Monoclinic NbMoSe5 from first principles

NbMoSe5 was built from NbCrSe5 (P21/m) by replacing Cr by Mo.

Method
The geometry is from rev-vdW-DF2 (VASP, 500 eV cutoff) under symmetry constraints. Single-point runs followed with rMGGAC (VASP). Values from r2SCAN+rVV10 (VASP) follow a separate relaxation.

Computing times, on virtual CPUs of a shared Intel Xeon server
Method | k-points | One run
rev-vdW-DF2 (VASP) | 4×9×3 | 2.6 min on 8 CPUs
rMGGAC (VASP) | 4×9×3 | 1.9 min on 12 CPUs
r2SCAN+rVV10 (VASP) | 4×9×3 | 2.5 min on 12 CPUs
HSE12s (VASP) | 2×5×2 | 15 min on 16 CPUs
HSE06 (VASP) | 2×5×2 | 13 min on 16 CPUs
One run is the wall time to compute the 14-atom cell from scratch, at fixed geometry with those k-points, plus any analysis of its bands, orbitals and charges, which differs between methods.

rMGGAC is the meta-GGA MGGAC with a revised correlation, which also depends on the kinetic energy density. The density of states is a broadened average over interpolated bands, and can be 20% or more from the value at the Fermi level itself.

Structure
{"space_group": "P21/m (No. 11)", "abc_angstrom": [9.353, 3.44, 10.272], "angles": [90, 113.81, 90], "sites": [["Mo", "2e", 0.0402, 0.75, 0.4104], ["Se", "2e", 0.0082, 0.75, 0.1378], ["Se", "2e", 0.8216, 0.25, 0.3238], ["Se", "2e", 0.3408, 0.75, 0.0105], ["Se", "2e", 0.4556, 0.75, 0.2646], ["Se", "2e", 0.2542, 0.25, 0.414], ["Nb", "2e", 0.2223, 0.25, 0.1375]]}

Properties
Formation energy (eV/atom): rev-vdW-DF2 gives −0.631, r2SCAN+rVV10 gives −0.718
Volume per atom (Å³): rev-vdW-DF2 gives 21.60, r2SCAN+rVV10 gives 21.88
Density of states within 0.4 eV of E_F (states/eV per atom): rev-vdW-DF2 gives 0.28, rMGGAC gives 0.21, r2SCAN+rVV10 gives 0.22

It has no band gap in rev-vdW-DF2, and the states at the Fermi level are mainly Mo d, Se p and Nb d.